Relaxed structures: GeSi3O8

One point defect at a time was put into GeSi3O8: O vacancy (site 2 of 3); Si vacancy (site 1 of 2); Ge-on-Si antisite (site 2 of 2). The perfect cell has 36 atoms. Its lattice was held, and the atoms relaxed.

A neutral O vacancy (site 2 of 3) in GeSi3O8 (Immm), 36-atom cell, relaxed in PBE (VASP):
{"group": "Imm2", "cell": {"a": 6.05, "b": 16.491, "c": 6.104}, "sites": [["Ge", "2b", 0, 0.5, 0.5], ["Ge", "4d", 0, 0.1667, 0.5004], ["O", "2a", 0, 0, 0.8029], ["O", "2b", 0, 0.5, 0.1859], ["O", "2b", 0, 0.5, 0.8121], ["O", "4d", 0, 0.1651, 0.8137], ["O", "4d", 0, 0.167, 0.1888], ["O", "4d", 0, 0.3331, 0.8096], ["O", "4d", 0, 0.334, 0.1887], ["O", "8e", 0.1962, 0.0784, 0.4929], ["O", "8e", 0.1971, 0.4134, 0.5012], ["O", "8e", 0.1975, 0.2542, 0.5], ["Si", "2a", 0, 0, 0.5181], ["Si", "4d", 0, 0.0801, 0.0083], ["Si", "4d", 0, 0.2488, 0.9991], ["Si", "4d", 0, 0.3335, 0.5006], ["Si", "4d", 0, 0.417, 0.9981]]}

A neutral Si vacancy (site 1 of 2) in GeSi3O8 (Immm), 36-atom cell, spin-polarized, relaxed in PBE (VASP):
{"group": "Immm", "cell": {"a": 6.05, "b": 6.104, "c": 16.491}, "sites": [["Ge", "2b", 0, 0.5, 0.5], ["Ge", "4j", 0, 0.5, 0.1588], ["O", "4g", 0, 0.1683, 0], ["O", "4h", 0, 0.1884, 0.5], ["O", "8l", 0, 0.1873, 0.1665], ["O", "8l", 0, 0.1941, 0.3305], ["O", "8m", 0.1961, 0.5, 0.4111], ["O", "8m", 0.1977, 0.5, 0.2526], ["O", "8m", 0.2163, 0.5, 0.0837], ["Si", "4i", 0, 0, 0.0863], ["Si", "4i", 0, 0, 0.2495], ["Si", "4i", 0, 0, 0.416], ["Si", "4j", 0, 0.5, 0.3309]]}

A neutral Ge-on-Si antisite (site 2 of 2) in GeSi3O8 (Immm), 36-atom cell, relaxed in PBE (VASP):
36
Lattice="0 -6.0502 0 0 0 6.1041 -8.2455 -3.0251 -3.0521" pbc="T T T"
O -5.579 -3.025 -1.878
O -5.498 -6.05 -1.157
O -8.231 -6.05 -1.143
O -6.947 -7.876 0
Si -6.869 -6.05 0
Si -4.119 -6.05 0
Si -1.385 -6.05 0
O -6.947 -4.224 0
O -4.056 -4.213 0
O -1.428 -4.227 0
Si -8.244 -3.025 0
Ge -5.511 -3.025 0
Si -2.73 -3.025 0
Ge -0.001 -3.025 0
O -4.056 -1.838 0
O -1.428 -1.824 0
O -8.231 -6.05 1.143
O -2.75 -6.05 1.142
O -5.498 -6.05 1.157
O -0.014 -6.05 1.159
O -5.579 -3.025 1.878
O -2.666 -3.025 1.857
O -6.814 -7.243 3.052
O -4.192 -7.203 3.052
Si -5.514 -6.05 3.052
Ge -2.734 -6.05 3.052
O -6.814 -4.858 3.052
O -4.192 -4.897 3.052
O -1.302 -4.857 3.052
Si -6.905 -3.025 3.052
Ge -4.123 -3.025 3.052
Si -1.331 -3.025 3.052
O -1.302 -1.193 3.052
O -2.666 -3.025 4.247
O -0.014 -6.05 4.945
O -2.75 -6.05 4.962
